Relaxed structures: Ca3Cu2Mn2Sb4

One point defect at a time was put into Ca3Cu2Mn2Sb4: Sb vacancy (3-fold site); Sb interstitial. The perfect cell has 33 atoms. Its lattice was held, and the atoms relaxed.

Ca3Cu2Mn2Sb4 (P-3m1), spin-polarized, relaxed in PBEsol:
{"group": "P-3m1", "cell": {"a": 4.38, "c": 15.447}, "sites": [["Ca", "1a", 0, 0, 0], ["Ca", "2c", 0, 0, 0.2628], ["Cu", "2d", "1/3", "2/3", 0.8641], ["Mn", "2d", "1/3", "2/3", 0.4472], ["Sb", "2d", "1/3", "2/3", 0.1306], ["Sb", "2d", "1/3", "2/3", 0.6155]]}

Ca3Cu2Mn2Sb4 (started in P-3m1), spin-polarized, relaxed in r2SCAN:
{"group": "P3m1", "cell": {"a": 4.461, "c": 15.728}, "sites": [["Ca", "1a", 0, 0, 0.2609], ["Ca", "1a", 0, 0, 0.7391], ["Ca", "1a", 0, 0, 0], ["Cu", "1b", "1/3", "2/3", 0.8672], ["Cu", "1c", "2/3", "1/3", 0.1331], ["Mn", "1b", "1/3", "2/3", 0.4448], ["Mn", "1c", "2/3", "1/3", 0.5552], ["Sb", "1b", "1/3", "2/3", 0.1302], ["Sb", "1b", "1/3", "2/3", 0.6175], ["Sb", "1c", "2/3", "1/3", 0.3824], ["Sb", "1c", "2/3", "1/3", 0.8697]]}

A neutral Sb vacancy (3-fold site) in Ca3Cu2Mn2Sb4 (P-3m1), 33-atom cell, spin-polarized, relaxed in PBEsol:
{"group": "P31m", "cell": {"a": 7.586, "c": 15.447}, "sites": [["Ca", "3c", 0, 0.3307, 0.9979], ["Ca", "3c", 0, 0.3333, 0.2626], ["Ca", "3c", 0, 0.3338, 0.7383], ["Cu", "1a", 0, 0, 0.1334], ["Cu", "2b", "1/3", "2/3", 0.1335], ["Cu", "3c", 0, 0.6803, 0.8645], ["Mn", "1a", 0, 0, 0.5541], ["Mn", "2b", "1/3", "2/3", 0.554], ["Mn", "3c", 0, 0.6668, 0.4487], ["Sb", "1a", 0, 0, 0.3855], ["Sb", "2b", "1/3", "2/3", 0.3853], ["Sb", "2b", "1/3", "2/3", 0.8696], ["Sb", "3c", 0, 0.667, 0.1281], ["Sb", "3c", 0, 0.667, 0.6175]]}

A neutral Sb vacancy (3-fold site) in Ca3Cu2Mn2Sb4 (P-3m1), 33-atom cell, spin-polarized, relaxed in r2SCAN:
{"group": "P31m", "cell": {"a": 7.727, "c": 15.728}, "sites": [["Ca", "3c", 0, 0.33, 0.0032], ["Ca", "3c", 0, 0.3322, 0.2582], ["Ca", "3c", 0, 0.3338, 0.7398], ["Cu", "1a", 0, 0, 0.8703], ["Cu", "2b", "1/3", "2/3", 0.8711], ["Cu", "3c", 0, 0.6748, 0.1325], ["Mn", "1a", 0, 0, 0.4436], ["Mn", "2b", "1/3", "2/3", 0.443], ["Mn", "3c", 0, 0.6672, 0.5534], ["Sb", "1a", 0, 0, 0.617], ["Sb", "2b", "1/3", "2/3", 0.13], ["Sb", "2b", "1/3", "2/3", 0.6164], ["Sb", "3c", 0, 0.6672, 0.3798], ["Sb", "3c", 0, 0.6672, 0.8724]]}

A neutral Sb interstitial in Ca3Cu2Mn2Sb4 (P-3m1), 33-atom cell, spin-polarized, relaxed in PBEsol:
34
Lattice="0 7.5865 0 -6.5701 3.7932 0 0 0 15.4473" pbc="T T T"
Ca -6.479 3.88 0.049
Ca -2.106 3.885 0.045
Ca -4.295 7.676 0.048
Sb -4.311 2.618 2.047
Sb -6.513 6.411 2.04
Sb -2.113 6.404 2.045
Cu -2.125 1.35 2.171
Cu -4.315 5.146 2.214
Cu -6.499 8.937 2.203
Ca -4.309 7.64 4.037
Ca -6.516 3.906 4.112
Ca -2.174 3.887 4.142
Sb -6.392 8.941 5.919
Sb -4.447 5.273 6.007
Sb -2.248 8.838 6.003
Mn -0.104 2.611 6.866
Mn -1.987 6.403 6.909
Mn -4.413 2.713 6.964
Sb -2.275 3.982 7.71
Mn -6.515 3.955 7.766
Mn -6.534 8.839 8.583
Mn -2.067 1.551 8.661
Sb -6.225 6.289 9.427
Sb -1.994 6.668 9.5
Sb -4.455 10.086 9.562
Ca -2.054 3.881 11.335
Ca -6.439 3.925 11.489
Ca -4.27 7.651 11.464
Cu -4.279 2.619 13.395
Cu -6.461 6.412 13.424
Cu -2.079 6.421 13.402
Sb -2.087 1.367 13.46
Sb -4.259 5.147 13.461
Sb -6.472 8.937 13.456
